Crystal record: DyTbVB2 (Pnma)

The starting structure is that of Dy2ReC2 (Pnma), with the Dy on one of its sites replaced by Tb, Re replaced by V, and C replaced by B.

Method
VASP relaxed the atoms and the lattice in PBE, with PBE PAW potentials (B, V_pv, Tb_3, Dy_3), a 520 eV cutoff, Gaussian smearing of 0.1 eV and 4×5×3 k-points along the computed cell's own vectors. The spins are collinear and spin–orbit coupling is left out, so no moment has an orbital part. An atom's moment is the part within a sphere round it, so the atoms' moments needn't add up to the cell's. In a test, such moments on V to Ni lay typically 0.2 to 0.4 μB from measured ordered moments. In a test, a search of spin orders like the one below ended with antiparallel spins for three in four known antiferromagnets, and with parallel ones for seven in eight ferromagnets.

Computing times, on virtual CPUs of a shared Intel Xeon server
Method | k-points | Work | Runs | Total CPU time
PBE (VASP) | 4×5×3 | 1 cell of 20 atoms, relaxed | 6 | 2.5 h
A total includes any relaxation, mostly from another method's geometry, and further runs for band edges, spin states, other properties or references, whose cells and meshes can differ.

The 4f electrons of Tb are frozen in the core, as in Tb³⁺, so no computed moment includes theirs. By Hund's rules the free ion has 9 μB, from spin and orbit together, and a crystal's field can lower that. The 4f electrons of Dy are frozen in the core, as in Dy³⁺, so no computed moment includes theirs. By Hund's rules the free ion has 10 μB, from spin and orbit together, and a crystal's field can lower that. The PBE formation energy is against the pure elements, each relaxed by the same method, and has no fitted corrections. In a test on known compounds, such values lay typically 0.05 eV per atom from measured enthalpies, and over 0.18 in one case of ten.

Structure
The crystal is orthorhombic, Pnma (No. 62), with a = 6.734 Å, b = 5.217 Å, c = 10.524 Å. These and the sites are of the conventional cell, and the computed one has 20 atoms.

Element | Site | Position | Spin moment in PBE, without the 4f electrons of Tb and Dy (μB)
B | 4c | 0.0845, 1/4, 0.2517 | −0.04
B | 4c | 0.1914, 1/4, 0.9528 | −0.04
V | 4c | 0.3211, 1/4, 0.1265 | 0.87
Tb | 4c | 0.0422, 3/4, 0.2709 | 0.04
Dy | 4c | 0.3273, 1/4, 0.4426 | −0.06

Results
Net spin moment of the 20-atom cell, without the 4f electrons of Tb and Dy: PBE gives 3.83 μB
Formation energy: PBE gives 0.097 eV/atom
Volume: PBE gives 18.48 Å³ per atom

In PBE the state given has parallel spins, and no gap or one of under 0.1 eV. Its spins started with sizes of 2.5 μB on V. The crystal was first relaxed from a start with parallel spins, and two other patterns of signs were then tried at that geometry. The first state is the one given. The nearest other had antiparallel spins that cancel, and lay 14 meV per atom of V above it. An order that wasn't tried may lie lower. The relaxation kept the symmetry of the atoms and their starting spins. Any distortions of under 0.02 Å were then averaged out.

As the formation energy is positive, the crystal is unstable against its elements in this method.